Relaxed structures: MgCoNi2N

In MgCoNi2N, a fraction x of the Co atoms was replaced by Mn. Every composition used one cell of 10 atoms with 2 of these sites, and the atoms and the lattice relaxed.

MgCoNi2N (P4/mmm), spin-polarized, relaxed in r2SCAN (VASP):
{"group": "P4/mmm", "cell": {"a": 3.813, "c": 3.727}, "sites": [["Co", "1c", 0.5, 0.5, 0], ["Mg", "1a", 0, 0, 0], ["N", "1d", 0.5, 0.5, 0.5], ["Ni", "2e", 0, 0.5, 0.5]]}

MgCoNi2N (P4/mmm), spin-polarized, relaxed in PBEsol (VASP):
{"group": "P4/mmm", "cell": {"a": 3.793, "c": 3.69}, "sites": [["Co", "1c", 0.5, 0.5, 0], ["Mg", "1a", 0, 0, 0], ["N", "1d", 0.5, 0.5, 0.5], ["Ni", "2e", 0, 0.5, 0.5]]}

MgCoNi2N (P4/mmm), spin-polarized, relaxed in vdW-DF2 (VASP):
{"group": "P4/mmm", "cell": {"a": 3.937, "c": 3.817}, "sites": [["Co", "1c", 0.5, 0.5, 0], ["Mg", "1a", 0, 0, 0], ["N", "1d", 0.5, 0.5, 0.5], ["Ni", "2e", 0, 0.5, 0.5]]}

Mg2MnCoNi4N2 (I4/mmm), spin-polarized, not the ground state, relaxed in PBEsol (VASP):
{"group": "I4/mmm", "cell": {"a": 5.397, "c": 7.43}, "sites": [["Co", "2b", 0, 0, 0.5], ["Mg", "4c", 0, 0.5, 0], ["Mn", "2a", 0, 0, 0], ["N", "4e", 0, 0, 0.2512], ["Ni", "8f", 0.25, 0.25, 0.25]]}

Mg2MnCoNi4N2 (I4/mmm), spin-polarized, not the ground state, relaxed in vdW-DF2 (VASP):
{"group": "I4/mmm", "cell": {"a": 5.608, "c": 7.671}, "sites": [["Co", "2b", 0, 0, 0.5], ["Mg", "4c", 0, 0.5, 0], ["Mn", "2a", 0, 0, 0], ["N", "4e", 0, 0, 0.2505], ["Ni", "8f", 0.25, 0.25, 0.25]]}

MgMnNi2N (P4/mmm), spin-polarized, relaxed in r2SCAN (VASP):
{"group": "P4/mmm", "cell": {"a": 3.869, "c": 3.864}, "sites": [["Mg", "1a", 0, 0, 0], ["Mn", "1c", 0.5, 0.5, 0], ["N", "1d", 0.5, 0.5, 0.5], ["Ni", "2e", 0, 0.5, 0.5]]}

MgMnNi2N (P4/mmm), spin-polarized, relaxed in vdW-DF2 (VASP):
{"group": "P4/mmm", "cell": {"a": 4.008, "c": 3.778}, "sites": [["Mg", "1a", 0, 0, 0], ["Mn", "1c", 0.5, 0.5, 0], ["N", "1d", 0.5, 0.5, 0.5], ["Ni", "2e", 0, 0.5, 0.5]]}
